Relaxed structures: HfZr4N5

Biaxial strain was applied to HfZr4N5 in the (001) plane. Positive strain is tensile. The atoms and the rest of the lattice relaxed, so that the only stress is the imposed one.

HfZr4N5 (I4/mmm), relaxed in LDA (SIESTA):
{"group": "I4/mmm", "cell": {"a": 3.194, "c": 22.644}, "sites": [["Hf", "2b", 0, 0, 0.5], ["N", "2a", 0, 0, 0], ["N", "4e", 0, 0, 0.2005], ["N", "4e", 0, 0, 0.4017], ["Zr", "4e", 0, 0, 0.1002], ["Zr", "4e", 0, 0, 0.3006]]}

HfZr4N5 (I4/mmm), -2.4% biaxial strain in the (001) plane, relaxed in r2SCAN (VASP):
{"group": "I4/mmm", "cell": {"a": 3.152, "c": 23.173}, "sites": [["Hf", "2b", 0, 0, 0.5], ["N", "2a", 0, 0, 0], ["N", "4e", 0, 0, 0.202], ["N", "4e", 0, 0, 0.4032], ["Zr", "4e", 0, 0, 0.1012], ["Zr", "4e", 0, 0, 0.3019]]}

HfZr4N5 (I4/mmm), -2.4% biaxial strain in the (001) plane, relaxed in PBEsol (VASP):
{"group": "I4/mmm", "cell": {"a": 3.131, "c": 22.971}, "sites": [["Hf", "2b", 0, 0, 0.5], ["N", "2a", 0, 0, 0], ["N", "4e", 0, 0, 0.2013], ["N", "4e", 0, 0, 0.4022], ["Zr", "4e", 0, 0, 0.1007], ["Zr", "4e", 0, 0, 0.3012]]}

HfZr4N5 (I4/mmm), -2.4% biaxial strain in the (001) plane, relaxed in LDA (SIESTA):
{"group": "I4/mmm", "cell": {"a": 3.117, "c": 22.844}, "sites": [["Hf", "2b", 0, 0, 0.5], ["N", "2a", 0, 0, 0], ["N", "4e", 0, 0, 0.2011], ["N", "4e", 0, 0, 0.4021], ["Zr", "4e", 0, 0, 0.1005], ["Zr", "4e", 0, 0, 0.301]]}

HfZr4N5 (I4/mmm), -1.2% biaxial strain in the (001) plane, relaxed in r2SCAN (VASP):
{"group": "I4/mmm", "cell": {"a": 3.191, "c": 23.055}, "sites": [["Hf", "2b", 0, 0, 0.5], ["N", "2a", 0, 0, 0], ["N", "4e", 0, 0, 0.2016], ["N", "4e", 0, 0, 0.4028], ["Zr", "4e", 0, 0, 0.1009], ["Zr", "4e", 0, 0, 0.3015]]}

HfZr4N5 (I4/mmm), -1.2% biaxial strain in the (001) plane, relaxed in PBEsol (VASP):
{"group": "I4/mmm", "cell": {"a": 3.17, "c": 22.866}, "sites": [["Hf", "2b", 0, 0, 0.5], ["N", "2a", 0, 0, 0], ["N", "4e", 0, 0, 0.2009], ["N", "4e", 0, 0, 0.4019], ["Zr", "4e", 0, 0, 0.1005], ["Zr", "4e", 0, 0, 0.3009]]}

HfZr4N5 (I4/mmm), -1.2% biaxial strain in the (001) plane, relaxed in LDA (SIESTA):
{"group": "I4/mmm", "cell": {"a": 3.155, "c": 22.746}, "sites": [["Hf", "2b", 0, 0, 0.5], ["N", "2a", 0, 0, 0], ["N", "4e", 0, 0, 0.2008], ["N", "4e", 0, 0, 0.4018], ["Zr", "4e", 0, 0, 0.1003], ["Zr", "4e", 0, 0, 0.3008]]}

HfZr4N5 (I4/mmm), +1.2% biaxial strain in the (001) plane, relaxed in r2SCAN (VASP):
{"group": "I4/mmm", "cell": {"a": 3.268, "c": 22.784}, "sites": [["Hf", "2b", 0, 0, 0.5], ["N", "2a", 0, 0, 0], ["N", "4e", 0, 0, 0.2006], ["N", "4e", 0, 0, 0.4021], ["Zr", "4e", 0, 0, 0.1005], ["Zr", "4e", 0, 0, 0.3006]]}

HfZr4N5 (I4/mmm), +1.2% biaxial strain in the (001) plane, relaxed in PBEsol (VASP):
{"group": "I4/mmm", "cell": {"a": 3.247, "c": 22.635}, "sites": [["Hf", "2b", 0, 0, 0.5], ["N", "2a", 0, 0, 0], ["N", "4e", 0, 0, 0.2004], ["N", "4e", 0, 0, 0.4016], ["Zr", "4e", 0, 0, 0.1003], ["Zr", "4e", 0, 0, 0.3004]]}

HfZr4N5 (I4/mmm), +1.2% biaxial strain in the (001) plane, relaxed in LDA (SIESTA):
{"group": "I4/mmm", "cell": {"a": 3.232, "c": 22.535}, "sites": [["Hf", "2b", 0, 0, 0.5], ["N", "2a", 0, 0, 0], ["N", "4e", 0, 0, 0.2003], ["N", "4e", 0, 0, 0.4015], ["Zr", "4e", 0, 0, 0.1002], ["Zr", "4e", 0, 0, 0.3004]]}

HfZr4N5 (I4/mmm), +2.4% biaxial strain in the (001) plane, relaxed in r2SCAN (VASP):
{"group": "I4/mmm", "cell": {"a": 3.307, "c": 22.664}, "sites": [["Hf", "2b", 0, 0, 0.5], ["N", "2a", 0, 0, 0], ["N", "4e", 0, 0, 0.2004], ["N", "4e", 0, 0, 0.4019], ["Zr", "4e", 0, 0, 0.1004], ["Zr", "4e", 0, 0, 0.3003]]}

HfZr4N5 (I4/mmm), +2.4% biaxial strain in the (001) plane, relaxed in PBEsol (VASP):
{"group": "I4/mmm", "cell": {"a": 3.285, "c": 22.526}, "sites": [["Hf", "2b", 0, 0, 0.5], ["N", "2a", 0, 0, 0], ["N", "4e", 0, 0, 0.2003], ["N", "4e", 0, 0, 0.4015], ["Zr", "4e", 0, 0, 0.1003], ["Zr", "4e", 0, 0, 0.3002]]}

HfZr4N5 (I4/mmm), +2.4% biaxial strain in the (001) plane, relaxed in LDA (SIESTA):
{"group": "I4/mmm", "cell": {"a": 3.27, "c": 22.427}, "sites": [["Hf", "2b", 0, 0, 0.5], ["N", "2a", 0, 0, 0], ["N", "4e", 0, 0, 0.2002], ["N", "4e", 0, 0, 0.4015], ["Zr", "4e", 0, 0, 0.1001], ["Zr", "4e", 0, 0, 0.3003]]}

HfZr4N5 (I4/mmm), +2.4% biaxial strain in the (001) plane, other dimensions held, relaxed in r2SCAN (VASP):
{"group": "I4/mmm", "cell": {"a": 3.307, "c": 22.924}, "sites": [["Hf", "2b", 0, 0, 0.5], ["N", "2a", 0, 0, 0], ["N", "4e", 0, 0, 0.2006], ["N", "4e", 0, 0, 0.4021], ["Zr", "4e", 0, 0, 0.1005], ["Zr", "4e", 0, 0, 0.3005]]}

HfZr4N5 (I4/mmm), +2.4% biaxial strain in the (001) plane, other dimensions held, relaxed in PBEsol (VASP):
{"group": "I4/mmm", "cell": {"a": 3.285, "c": 22.754}, "sites": [["Hf", "2b", 0, 0, 0.5], ["N", "2a", 0, 0, 0], ["N", "4e", 0, 0, 0.2003], ["N", "4e", 0, 0, 0.4016], ["Zr", "4e", 0, 0, 0.1003], ["Zr", "4e", 0, 0, 0.3003]]}

HfZr4N5 (I4/mmm), +2.4% biaxial strain in the (001) plane, other dimensions held, relaxed in LDA (SIESTA):
{"group": "I4/mmm", "cell": {"a": 3.27, "c": 22.645}, "sites": [["Hf", "2b", 0, 0, 0.5], ["N", "2a", 0, 0, 0], ["N", "4e", 0, 0, 0.2003], ["N", "4e", 0, 0, 0.4016], ["Zr", "4e", 0, 0, 0.1001], ["Zr", "4e", 0, 0, 0.3003]]}
